Relaxed structures: Fe6PtPd

The Pd and Pt atoms of Fe6PtPd were arranged in different patterns on the sites that they share. All patterns used one cell of 24 atoms with 6 of these sites, and the atoms and the lattice relaxed.

Fe6PtPd (C2/m), P4/mmm order, spin-polarized, relaxed in PBEsol:
{"group": "C2/m", "cell": {"a": 7.332, "b": 7.311, "c": 3.695, "beta": 90.04}, "sites": [["Fe", "4e", 0.25, 0.25, 0], ["Fe", "4h", 0, 0.2493, 0.5], ["Fe", "4i", 0.2494, 0, 0.5], ["Pd", "2a", 0, 0, 0], ["Pt", "2b", 0, 0.5, 0]]}

Fe6PtPd (C2/m), C2/m order, spin-polarized, relaxed in r2SCAN (doubtful: it relaxed to a cell whose proportions differ from the given one's by over 8%):
{"group": "C2/m", "cell": {"a": 10.386, "b": 7.768, "c": 8.052, "beta": 105.44}, "sites": [["Fe", "4e", 0.25, 0.25, 0], ["Fe", "4g", 0, 0.25, 0], ["Fe", "4i", 0.0667, 0, 0.8334], ["Fe", "4i", 0.067, 0.5, 0.8339], ["Fe", "4i", 0.2499, 0.5, 0.4991], ["Fe", "8j", 0.1046, 0.2498, 0.3443], ["Fe", "8j", 0.151, 0.2514, 0.6775], ["Pd", "2c", 0, 0, 0.5], ["Pd", "4i", 0.1774, 0, 0.1647], ["Pt", "2d", 0, 0.5, 0.5], ["Pt", "4i", 0.1802, 0.5, 0.1634]]}

Fe6PtPd (Cm), spin-polarized, relaxed in r2SCAN (doubtful: it relaxed to a cell whose proportions differ from the given one's by over 8%):
{"group": "Cm", "cell": {"a": 10.376, "b": 7.775, "c": 8.045, "beta": 105.31}, "sites": [["Fe", "2a", 0.0855, 0, 0.3337], ["Fe", "2a", 0.0855, 0.5, 0.3343], ["Fe", "2a", 0.2653, 0.5, 0.9993], ["Fe", "2a", 0.2655, 0, 0.9992], ["Fe", "2a", 0.3991, 0, 0.6666], ["Fe", "2a", 0.3992, 0.5, 0.6666], ["Fe", "4b", 0.0827, 0.2495, 0.8336], ["Fe", "4b", 0.1817, 0.2496, 0.1542], ["Fe", "4b", 0.2296, 0.25, 0.4899], ["Fe", "4b", 0.3343, 0.2506, 0.8346], ["Fe", "4b", 0.4383, 0.2496, 0.1789], ["Fe", "4b", 0.4844, 0.2499, 0.5088], ["Pd", "2a", 0.0107, 0.5, 0.9986], ["Pd", "2a", 0.0117, 0, 0.9987], ["Pd", "2a", 0.3339, 0, 0.3311], ["Pt", "2a", 0.1531, 0.5, 0.671], ["Pt", "2a", 0.1548, 0, 0.6705], ["Pt", "2a", 0.3338, 0.5, 0.3307]]}
